Relaxed structures: LaNbO4

Biaxial strain was applied to LaNbO4 in the (001) plane. Positive strain is tensile. The atoms and the rest of the lattice relaxed, so that the only stress is the imposed one.

LaNbO4 (I41/a), relaxed in optB86b-vdW (VASP):
{"group": "I4_1/a", "origin": 2, "cell": {"a": 5.397, "c": 11.582}, "sites": [["La", "4b", 0, 0.25, 0.625], ["Nb", "4a", 0, 0.25, 0.125], ["O", "16f", 0.1631, 0.0064, 0.2118]]}

LaNbO4 (I41/a), relaxed in r2SCAN+SOC (our DFT code):
{"group": "I4_1/a", "origin": 2, "cell": {"a": 5.406, "c": 11.625}, "sites": [["La", "4b", 0, 0.25, 0.625], ["Nb", "4a", 0, 0.25, 0.125], ["O", "16f", 0.1609, 0.0067, 0.2109]]}

LaNbO4 (I41/a), -0.8% biaxial strain in the (001) plane, relaxed in r2SCAN (our DFT code):
{"group": "I4_1/a", "origin": 2, "cell": {"a": 5.363, "c": 11.708}, "sites": [["La", "4b", 0, 0.25, 0.625], ["Nb", "4a", 0, 0.25, 0.125], ["O", "16f", 0.1619, 0.0061, 0.2108]]}

LaNbO4 (I41/a), -0.8% biaxial strain in the (001) plane, relaxed in PBEsol (our DFT code):
{"group": "I4_1/a", "origin": 2, "cell": {"a": 5.327, "c": 11.583}, "sites": [["La", "4b", 0, 0.25, 0.625], ["Nb", "4a", 0, 0.25, 0.125], ["O", "16f", 0.1651, 0.0063, 0.212]]}

LaNbO4 (I41/a), -0.8% biaxial strain in the (001) plane, relaxed in r2SCAN+SOC (our DFT code):
{"group": "I4_1/a", "origin": 2, "cell": {"a": 5.363, "c": 11.709}, "sites": [["La", "4b", 0, 0.25, 0.625], ["Nb", "4a", 0, 0.25, 0.125], ["O", "16f", 0.1619, 0.006, 0.2108]]}

LaNbO4 (I41/a), -0.8% biaxial strain in the (001) plane, relaxed in TM (VASP):
{"group": "I4_1/a", "origin": 2, "cell": {"a": 5.35, "c": 11.65}, "sites": [["La", "4b", 0, 0.25, 0.625], ["Nb", "4a", 0, 0.25, 0.125], ["O", "16f", 0.165, 0.0069, 0.2121]]}

LaNbO4 (I41/a), -0.8% biaxial strain in the (001) plane, relaxed in HSE06 (our DFT code):
{"group": "I4_1/a", "origin": 2, "cell": {"a": 5.351, "c": 11.717}, "sites": [["La", "4b", 0, 0.25, 0.625], ["Nb", "4a", 0, 0.25, 0.125], ["O", "16f", 0.1595, 0.0052, 0.2098]]}

LaNbO4 (I41/a), -0.8% biaxial strain in the (001) plane, relaxed in HISS (our DFT code):
{"group": "I4_1/a", "origin": 2, "cell": {"a": 5.341, "c": 11.648}, "sites": [["La", "4b", 0, 0.25, 0.625], ["Nb", "4a", 0, 0.25, 0.125], ["O", "16f", 0.1606, 0.0069, 0.2102]]}

LaNbO4 (I41/a), -0.8% biaxial strain in the (001) plane, relaxed in WC (SIESTA):
{"group": "I4_1/a", "origin": 2, "cell": {"a": 5.339, "c": 11.594}, "sites": [["La", "4b", 0, 0.25, 0.625], ["Nb", "4a", 0, 0.25, 0.125], ["O", "16f", 0.1672, 0.0073, 0.2129]]}

LaNbO4 (I41/a), +0.8% biaxial strain in the (001) plane, relaxed in r2SCAN (our DFT code):
{"group": "I4_1/a", "origin": 2, "cell": {"a": 5.45, "c": 11.544}, "sites": [["La", "4b", 0, 0.25, 0.625], ["Nb", "4a", 0, 0.25, 0.125], ["O", "16f", 0.1597, 0.0073, 0.2111]]}

LaNbO4 (I41/a), +0.8% biaxial strain in the (001) plane, relaxed in PBEsol (our DFT code):
{"group": "I4_1/a", "origin": 2, "cell": {"a": 5.413, "c": 11.42}, "sites": [["La", "4b", 0, 0.25, 0.625], ["Nb", "4a", 0, 0.25, 0.125], ["O", "16f", 0.1629, 0.0075, 0.2122]]}

LaNbO4 (I41/a), +0.8% biaxial strain in the (001) plane, relaxed in r2SCAN+SOC (our DFT code):
{"group": "I4_1/a", "origin": 2, "cell": {"a": 5.449, "c": 11.545}, "sites": [["La", "4b", 0, 0.25, 0.625], ["Nb", "4a", 0, 0.25, 0.125], ["O", "16f", 0.1597, 0.0073, 0.2111]]}

LaNbO4 (I41/a), +0.8% biaxial strain in the (001) plane, relaxed in TM (VASP):
{"group": "I4_1/a", "origin": 2, "cell": {"a": 5.436, "c": 11.484}, "sites": [["La", "4b", 0, 0.25, 0.625], ["Nb", "4a", 0, 0.25, 0.125], ["O", "16f", 0.1631, 0.0081, 0.2124]]}

LaNbO4 (I41/a), +0.8% biaxial strain in the (001) plane, relaxed in HSE06 (our DFT code):
{"group": "I4_1/a", "origin": 2, "cell": {"a": 5.437, "c": 11.554}, "sites": [["La", "4b", 0, 0.25, 0.625], ["Nb", "4a", 0, 0.25, 0.125], ["O", "16f", 0.1569, 0.0065, 0.2102]]}

LaNbO4 (I41/a), +0.8% biaxial strain in the (001) plane, relaxed in HISS (our DFT code):
{"group": "I4_1/a", "origin": 2, "cell": {"a": 5.428, "c": 11.491}, "sites": [["La", "4b", 0, 0.25, 0.625], ["Nb", "4a", 0, 0.25, 0.125], ["O", "16f", 0.1582, 0.0082, 0.2105]]}

LaNbO4 (I41/a), +0.8% biaxial strain in the (001) plane, relaxed in WC (SIESTA):
{"group": "I4_1/a", "origin": 2, "cell": {"a": 5.425, "c": 11.425}, "sites": [["La", "4b", 0, 0.25, 0.625], ["Nb", "4a", 0, 0.25, 0.125], ["O", "16f", 0.1656, 0.0087, 0.2132]]}

LaNbO4 (I41/a), +1.6% biaxial strain in the (001) plane, relaxed in r2SCAN (our DFT code):
{"group": "I4_1/a", "origin": 2, "cell": {"a": 5.493, "c": 11.467}, "sites": [["La", "4b", 0, 0.25, 0.625], ["Nb", "4a", 0, 0.25, 0.125], ["O", "16f", 0.1581, 0.0079, 0.2114]]}

LaNbO4 (I41/a), +1.6% biaxial strain in the (001) plane, relaxed in PBEsol (our DFT code):
{"group": "I4_1/a", "origin": 2, "cell": {"a": 5.456, "c": 11.343}, "sites": [["La", "4b", 0, 0.25, 0.625], ["Nb", "4a", 0, 0.25, 0.125], ["O", "16f", 0.1612, 0.008, 0.2124]]}

LaNbO4 (I41/a), +1.6% biaxial strain in the (001) plane, relaxed in optB86b-vdW (VASP):
{"group": "I4_1/a", "origin": 2, "cell": {"a": 5.483, "c": 11.427}, "sites": [["La", "4b", 0, 0.25, 0.625], ["Nb", "4a", 0, 0.25, 0.125], ["O", "16f", 0.1604, 0.0074, 0.2121]]}

LaNbO4 (I41/a), +1.6% biaxial strain in the (001) plane, relaxed in r2SCAN+SOC (our DFT code):
{"group": "I4_1/a", "origin": 2, "cell": {"a": 5.493, "c": 11.468}, "sites": [["La", "4b", 0, 0.25, 0.625], ["Nb", "4a", 0, 0.25, 0.125], ["O", "16f", 0.158, 0.0079, 0.2113]]}

LaNbO4 (I41/a), +1.6% biaxial strain in the (001) plane, relaxed in TM (VASP):
{"group": "I4_1/a", "origin": 2, "cell": {"a": 5.479, "c": 11.408}, "sites": [["La", "4b", 0, 0.25, 0.625], ["Nb", "4a", 0, 0.25, 0.125], ["O", "16f", 0.1616, 0.0086, 0.2125]]}

LaNbO4 (I41/a), +1.6% biaxial strain in the (001) plane, relaxed in HSE06 (our DFT code):
{"group": "I4_1/a", "origin": 2, "cell": {"a": 5.48, "c": 11.478}, "sites": [["La", "4b", 0, 0.25, 0.625], ["Nb", "4a", 0, 0.25, 0.125], ["O", "16f", 0.1551, 0.007, 0.2105]]}

LaNbO4 (I41/a), +1.6% biaxial strain in the (001) plane, relaxed in HISS (our DFT code):
{"group": "I4_1/a", "origin": 2, "cell": {"a": 5.471, "c": 11.418}, "sites": [["La", "4b", 0, 0.25, 0.625], ["Nb", "4a", 0, 0.25, 0.125], ["O", "16f", 0.1566, 0.0088, 0.2107]]}

LaNbO4 (I41/a), +1.6% biaxial strain in the (001) plane, relaxed in WC (SIESTA):
{"group": "I4_1/a", "origin": 2, "cell": {"a": 5.468, "c": 11.35}, "sites": [["La", "4b", 0, 0.25, 0.625], ["Nb", "4a", 0, 0.25, 0.125], ["O", "16f", 0.1644, 0.0091, 0.2132]]}

LaNbO4 (I41/a), +1.6% biaxial strain in the (001) plane, other dimensions held, relaxed in r2SCAN (our DFT code):
{"group": "I4_1/a", "origin": 2, "cell": {"a": 5.493, "c": 11.626}, "sites": [["La", "4b", 0, 0.25, 0.625], ["Nb", "4a", 0, 0.25, 0.125], ["O", "16f", 0.1559, 0.0064, 0.2102]]}

LaNbO4 (I41/a), +1.6% biaxial strain in the (001) plane, other dimensions held, relaxed in PBEsol (our DFT code):
{"group": "I4_1/a", "origin": 2, "cell": {"a": 5.456, "c": 11.498}, "sites": [["La", "4b", 0, 0.25, 0.625], ["Nb", "4a", 0, 0.25, 0.125], ["O", "16f", 0.1589, 0.0063, 0.2113]]}

LaNbO4 (I41/a), +1.6% biaxial strain in the (001) plane, other dimensions held, relaxed in r2SCAN+SOC (our DFT code):
{"group": "I4_1/a", "origin": 2, "cell": {"a": 5.493, "c": 11.625}, "sites": [["La", "4b", 0, 0.25, 0.625], ["Nb", "4a", 0, 0.25, 0.125], ["O", "16f", 0.1559, 0.0064, 0.2102]]}

LaNbO4 (I41/a), +1.6% biaxial strain in the (001) plane, other dimensions held, relaxed in TM (VASP):
{"group": "I4_1/a", "origin": 2, "cell": {"a": 5.479, "c": 11.563}, "sites": [["La", "4b", 0, 0.25, 0.625], ["Nb", "4a", 0, 0.25, 0.125], ["O", "16f", 0.1592, 0.007, 0.2114]]}

LaNbO4 (I41/a), +1.6% biaxial strain in the (001) plane, other dimensions held, relaxed in HSE06 (our DFT code):
{"group": "I4_1/a", "origin": 2, "cell": {"a": 5.48, "c": 11.634}, "sites": [["La", "4b", 0, 0.25, 0.625], ["Nb", "4a", 0, 0.25, 0.125], ["O", "16f", 0.1532, 0.0057, 0.2094]]}

LaNbO4 (I41/a), +1.6% biaxial strain in the (001) plane, other dimensions held, relaxed in HISS (our DFT code):
{"group": "I4_1/a", "origin": 2, "cell": {"a": 5.471, "c": 11.568}, "sites": [["La", "4b", 0, 0.25, 0.625], ["Nb", "4a", 0, 0.25, 0.125], ["O", "16f", 0.1546, 0.0074, 0.2097]]}

LaNbO4 (I41/a), +1.6% biaxial strain in the (001) plane, other dimensions held, relaxed in WC (SIESTA):
{"group": "I4_1/a", "origin": 2, "cell": {"a": 5.468, "c": 11.507}, "sites": [["La", "4b", 0, 0.25, 0.625], ["Nb", "4a", 0, 0.25, 0.125], ["O", "16f", 0.1616, 0.0072, 0.2121]]}
